Relaxed structures: Fe5Co6Ge

One point defect at a time was put into Fe5Co6Ge: Fe vacancy (site 1 of 3); Co vacancy (next to 7 Fe and 1 Ge). The perfect cell has 24 atoms. Its lattice was held, and the atoms relaxed.

A neutral Fe vacancy (site 1 of 3) in Fe5Co6Ge (Immm), 24-atom cell, spin-polarized, relaxed in r2SCAN:
{"group": "C2/m", "cell": {"a": 6.96, "b": 12.101, "c": 6.96, "beta": 109.27}, "sites": [["Co", "4i", 0.1217, 0.5, 0.87], ["Co", "4i", 0.13, 0, 0.3771], ["Co", "8j", 0.1235, 0.1699, 0.8752], ["Co", "8j", 0.1243, 0.3316, 0.3769], ["Fe", "2d", 0, 0.5, 0.5], ["Fe", "4g", 0, 0.3332, 0], ["Fe", "4h", 0, 0.1659, 0.5], ["Fe", "8j", 0.2483, 0.1657, 0.2463], ["Ge", "4i", 0.2454, 0, 0.7544]]}

A neutral Fe vacancy (site 1 of 3) in Fe5Co6Ge (Immm), 24-atom cell, spin-polarized, relaxed in PBEsol:
{"group": "C2/m", "cell": {"a": 6.882, "b": 11.923, "c": 6.882, "beta": 109.58}, "sites": [["Co", "4i", 0.125, 0.5, 0.8726], ["Co", "4i", 0.1282, 0, 0.3735], ["Co", "8j", 0.1224, 0.1676, 0.8761], ["Co", "8j", 0.1246, 0.3317, 0.3767], ["Fe", "2d", 0, 0.5, 0.5], ["Fe", "4g", 0, 0.3318, 0], ["Fe", "4h", 0, 0.1664, 0.5], ["Fe", "8j", 0.2495, 0.1664, 0.2467], ["Ge", "4i", 0.2473, 0, 0.7523]]}

A neutral Co vacancy (next to 7 Fe and 1 Ge) in Fe5Co6Ge (Immm), 24-atom cell, spin-polarized, relaxed in r2SCAN:
23
Lattice="4.0283 5.6754 0 4.0283 -5.6754 0 -2.0141 -2.8377 -6.0504" pbc="T T T"
Ge 2.014 -5.734 -5.963
Co 0.005 -4.232 -6.038
Fe 6.04 -2.796 -6.002
Fe 3.968 -5.703 -4.027
Co 2.015 -4.206 -4.009
Fe -0.058 -2.797 -4.032
Fe 4.085 -2.804 -4.028
Co 2.014 -1.43 -4.009
Fe 4.088 -0.039 -4.024
Co 2.013 1.407 -4.018
Fe 6.043 -2.806 -2.081
Fe 6.043 -0.04 -2.071
Co 4.03 1.402 -2.056
Co 4.027 -4.268 -2.038
Fe 2.014 -2.836 -2.024
Co 0.008 -1.395 -2.021
Co 4.021 -1.419 -2.01
Fe 2.014 0.002 -2.021
Co 6.038 -1.398 -0.001
Fe 4.03 0.002 -0.002
Co 2.029 1.402 -0.024
Co 6.028 1.384 -0.023
Ge 4.029 2.836 -0.006

A neutral Co vacancy (next to 7 Fe and 1 Ge) in Fe5Co6Ge (Immm), 24-atom cell, spin-polarized, relaxed in PBEsol:
23
Lattice="3.9679 5.6229 0 3.9679 -5.6229 0 -1.984 -2.8114 -5.9613" pbc="T T T"
Co 0.004 -4.206 -5.937
Fe 5.949 -2.765 -5.898
Ge 1.982 -5.701 -5.833
Co 1.978 -4.147 -3.959
Fe -0.071 -2.752 -3.975
Fe 4.038 -2.78 -3.969
Co 1.984 -1.408 -3.963
Co 1.99 1.354 -3.975
Fe 3.896 -5.645 -3.942
Fe 4.043 -0.06 -3.94
Fe 5.951 -2.758 -2.118
Fe 5.95 -0.048 -2.059
Co 3.966 -4.215 -1.993
Fe 1.983 -2.804 -2.009
Co 0.019 -1.381 -1.964
Co 3.948 -1.424 -1.95
Fe 1.985 0.005 -1.985
Co 3.969 1.399 -2.029
Co 5.948 -1.399 -0.011
Fe 3.97 0.004 -0.006
Co 2.005 1.411 -0.043
Co 5.931 1.377 -0.037
Ge 3.97 2.805 -0.012
